Orthorhombic ZrWGe from first principles

This crystal was derived from ZrWSi (Ima2; itself made from Ta2Si by substitution) by replacing Si by Ge.

Structure relaxed by PBEsol in the program Quantum ESPRESSO. Relaxed separately: the machine-learned potential PET-OMAD-S.

Computing times, on virtual CPUs of a shared server
Method | k-points | One run
PBEsol (Quantum ESPRESSO) | 9×9×9 | 1.7 min on 8 CPUs
MS2 (VASP) | 9×9×9 | not given
PET-OMAD-S | n/a | under 1 s on 1 CPU
One run is the wall time to compute the 6-atom cell from scratch, at fixed geometry with those k-points, plus any analysis of its bands, orbitals and charges, which differs between methods.

The density of states is a broadened average over interpolated bands, and can be 20% or more from the value at the Fermi level itself.

Formation energy (eV/atom): PBEsol gives −0.256, PET-OMAD-S gives −0.276
Volume per atom (Å³): PBEsol gives 16.98, PET-OMAD-S gives 17.01
Bulk modulus (GPa): PET-OMAD-S gives 178
Density of states at E_F (states/eV per atom): PBEsol gives 0.54

It has no band gap in PBEsol, and the states at the Fermi level are mainly W d and Zr d. Local-orbital RPBE in the program SIESTA disagrees on the formation energy, giving −0.127 eV/atom.

At 0 K, PET-OMAD-S finds no imaginary vibration in a supercell of 48 atoms.

The crystal is orthorhombic, Ima2 (No. 46), with a = 5.269 Å, b = 6.273 Å, c = 6.164 Å. Its sites are Ge 4a (0, 0, 0.240); Zr 4b (1/4, 0.349, 0.097); W 4b (1/4, 0.676, 0.413).